Hexagonal Co2In from first principles

Co2In was modelled from Ni2Ge (P63/mmc) by replacing Ni by Co, then replacing Ge by In.

Method
VASP relaxed the cell in r2SCAN, with PBE PAW potentials (Co, In_d), a 500 eV cutoff, Gaussian smearing of 0.1 eV. A copy was also relaxed with PBEsol (VASP) and the machine-learned potential PET-OMat-S.

Computing times, on virtual CPUs of a shared Intel Xeon server
Method | k-points | One run
r2SCAN (VASP) | 10×10×7 | not given
r2SCAN (GPAW) | 10×10×7 | 6.1 min on 8 CPUs
PBEsol (VASP) | 10×10×7 | not given
LAK (VASP) | 10×10×7 | not given
PET-OMat-S | n/a | under 1 s on 1 CPU
One run is the wall time to compute the 6-atom cell from scratch, at fixed geometry with those k-points, plus any analysis of its bands, orbitals and charges, which differs between methods.

A machine-learned potential finds that this structure, once disturbed, distorts and gains at least 91 meV per atom. r2SCAN tends to overstate a metal's moments. The density of states is a broadened average over interpolated bands, and can be 20% or more from the value at the Fermi level itself. Bulk Co2In was computed with parallel spins. At its relaxed geometry under PBEsol, one antiparallel start ends within 15 meV per magnetic atom, so the true order is left open. That test may not hold for r2SCAN, which finds much larger moments.

Properties
Formation energy (eV/atom): r2SCAN gives 0.313, PBEsol gives 0.299, PET-OMat-S gives 0.302
Spin moment per atom (μB): r2SCAN gives 1.10, PBEsol gives 0.70
Volume per atom (Å³): r2SCAN gives 14.41, PBEsol gives 13.43, PET-OMat-S gives 14.14
Bulk modulus (GPa): PET-OMat-S gives 132
Density of states at E_F (states/eV per atom): r2SCAN gives 0.92, PBEsol gives 1.84

It has no band gap in r2SCAN, and the states at the Fermi level are mainly Co d.

Stability
At 0 K, PET-OMat-S finds it unstable, with imaginary vibration at the zone centre (down to 97i cm⁻¹). In r2SCAN it is unstable against its elements.

Structure
The crystal is hexagonal (P63/mmc). Its primitive cell in POSCAR format:
Co2In
1.0
4.3742 0 0
-2.1871 3.7882 0
0 0 5.2191
Co In
4 2
Direct
0.6667 0.3333 0.25
0.3333 0.6667 0.75
0 0 0
0 0 0.5
0.6667 0.3333 0.75
0.3333 0.6667 0.25